Relaxed structures: ScZrGa2

Biaxial strain was applied to ScZrGa2 in the (001) plane. Positive strain is tensile. Indices refer to the conventional cell of the ordered crystal (Pmmm). On the tetragonal axes of the simpler crystal in which Sc and Zr aren't told apart, (001) is of the type {100}. The atoms and the rest of the lattice relaxed, so that the only stress is the imposed one.

ScZrGa2 (Pmmm), -2% biaxial strain in the (001) plane, relaxed in PBEsol (VASP):
{"group": "Pmmm", "cell": {"a": 2.983, "b": 3.847, "c": 6.198}, "sites": [["Ga", "2q", 0, 0, 0.2461], ["Sc", "1f", 0.5, 0.5, 0], ["Zr", "1h", 0.5, 0.5, 0.5]]}

ScZrGa2 (Pmmm), -1% biaxial strain in the (001) plane, relaxed in PBEsol (VASP):
{"group": "Pmmm", "cell": {"a": 3.013, "b": 3.886, "c": 6.125}, "sites": [["Ga", "2q", 0, 0, 0.2464], ["Sc", "1f", 0.5, 0.5, 0], ["Zr", "1h", 0.5, 0.5, 0.5]]}

ScZrGa2 (Pmmm), +1% biaxial strain in the (001) plane, relaxed in PBEsol (VASP):
{"group": "Pmmm", "cell": {"a": 3.074, "b": 3.964, "c": 5.986}, "sites": [["Ga", "2q", 0, 0, 0.2475], ["Sc", "1f", 0.5, 0.5, 0], ["Zr", "1h", 0.5, 0.5, 0.5]]}

ScZrGa2 (Pmmm), +2% biaxial strain in the (001) plane, relaxed in PBEsol (VASP):
{"group": "Pmmm", "cell": {"a": 3.105, "b": 4.004, "c": 5.926}, "sites": [["Ga", "2q", 0, 0, 0.2485], ["Sc", "1f", 0.5, 0.5, 0], ["Zr", "1h", 0.5, 0.5, 0.5]]}

ScZrGa2 (Pmmm), +2% biaxial strain in the (001) plane, other dimensions held, relaxed in PBEsol (VASP):
{"group": "Pmmm", "cell": {"a": 3.105, "b": 4.004, "c": 6.055}, "sites": [["Ga", "2q", 0, 0, 0.2488], ["Sc", "1f", 0.5, 0.5, 0], ["Zr", "1h", 0.5, 0.5, 0.5]]}
